Crystal record: In2B2PSb3 (P3m1)

This crystal was modelled from In2Ga2PSb3 (P3m1; itself made from GaSb by substitution) by replacing Ga by B.

We optimised the atoms and lattice with plane-wave PBEsol in VASP, keeping the symmetry. For comparison we relaxed it with the machine-learned potential PET-OMAD-S.

Computing times, on virtual CPUs of a shared server
Method | k-points | One run
PBEsol (VASP) | 10×10×3 | 4 min on 1 CPU
PET-OMAD-S | n/a | under 1 s on 1 CPU
One run is the wall time to compute the 8-atom cell from scratch, at fixed geometry with those k-points, plus any analysis of its bands, orbitals and charges, which differs between methods.

The density of states is a broadened average over interpolated bands, and can be 20% or more from the value at the Fermi level itself. The formation energy's elemental references include orthorhombic P.

data_In2B2PSb3
_symmetry_space_group_name_H-M 'P3m1'
_symmetry_Int_Tables_number 156
_cell_length_a 3.953
_cell_length_b 3.953
_cell_length_c 13.775
_cell_angle_alpha 90
_cell_angle_beta 90
_cell_angle_gamma 120
loop_
_atom_site_label
_atom_site_fract_x
_atom_site_fract_y
_atom_site_fract_z
P1 0.3333 0.6667 0.6632
B1 0.3333 0.6667 0.9935
B2 0.3333 0.6667 0.5197
In1 0.6667 0.3333 0.2651
In2 0.6667 0.3333 0.7389
Sb1 0.6667 0.3333 0.4671
Sb2 0.3333 0.6667 0.1589
Sb3 0.6667 0.3333 0.9435

Formation energy (eV/atom): PBEsol gives 0.310, PET-OMAD-S gives 0.276
Volume per atom (Å³): PBEsol gives 23.30, PET-OMAD-S gives 23.07
Bulk modulus (GPa): PET-OMAD-S gives 65
Density of states at E_F (states/eV per atom): PBEsol gives 0.19

It has no band gap in PBEsol.

At 0 K, PET-OMAD-S finds a vibration that is very soft or unstable. In PBEsol it is unstable against its elements.